Relaxed structures: YSc2In2N5

Biaxial strain was applied to YSc2In2N5 in the (100) plane. Positive strain is tensile. Indices refer to the conventional cell of the ordered crystal (Immm). The atoms and the rest of the lattice relaxed, so that the only stress is the imposed one.

YSc2In2N5 (Immm), -2% biaxial strain in the (100) plane, relaxed in PBEsol (VASP):
{"group": "Immm", "cell": {"a": 3.325, "b": 4.581, "c": 15.826}, "sites": [["In", "4i", 0, 0, 0.2999], ["N", "2b", 0, 0.5, 0.5], ["N", "4j", 0, 0.5, 0.1017], ["N", "4j", 0, 0.5, 0.3034], ["Sc", "4i", 0, 0, 0.1023], ["Y", "2c", 0, 0, 0.5]]}

YSc2In2N5 (Immm), -1% biaxial strain in the (100) plane, relaxed in PBEsol (VASP):
{"group": "Immm", "cell": {"a": 3.306, "b": 4.627, "c": 15.987}, "sites": [["In", "4i", 0, 0, 0.2998], ["N", "2b", 0, 0.5, 0.5], ["N", "4j", 0, 0.5, 0.1018], ["N", "4j", 0, 0.5, 0.3034], ["Sc", "4i", 0, 0, 0.1023], ["Y", "2c", 0, 0, 0.5]]}

YSc2In2N5 (Immm), +1% biaxial strain in the (100) plane, relaxed in PBEsol (VASP):
{"group": "Immm", "cell": {"a": 3.271, "b": 4.721, "c": 16.31}, "sites": [["In", "4i", 0, 0, 0.2998], ["N", "2b", 0, 0.5, 0.5], ["N", "4j", 0, 0.5, 0.1019], ["N", "4j", 0, 0.5, 0.3035], ["Sc", "4i", 0, 0, 0.1024], ["Y", "2c", 0, 0, 0.5]]}

YSc2In2N5 (Immm), +2% biaxial strain in the (100) plane, relaxed in PBEsol (VASP):
{"group": "Immm", "cell": {"a": 3.255, "b": 4.768, "c": 16.472}, "sites": [["In", "4i", 0, 0, 0.2998], ["N", "2b", 0, 0.5, 0.5], ["N", "4j", 0, 0.5, 0.102], ["N", "4j", 0, 0.5, 0.3035], ["Sc", "4i", 0, 0, 0.1024], ["Y", "2c", 0, 0, 0.5]]}

YSc2In2N5 (Immm), +2% biaxial strain in the (100) plane, other dimensions held, relaxed in PBEsol (VASP):
{"group": "Immm", "cell": {"a": 3.288, "b": 4.768, "c": 16.472}, "sites": [["In", "4i", 0, 0, 0.2999], ["N", "2b", 0, 0.5, 0.5], ["N", "4j", 0, 0.5, 0.1019], ["N", "4j", 0, 0.5, 0.3036], ["Sc", "4i", 0, 0, 0.1024], ["Y", "2c", 0, 0, 0.5]]}
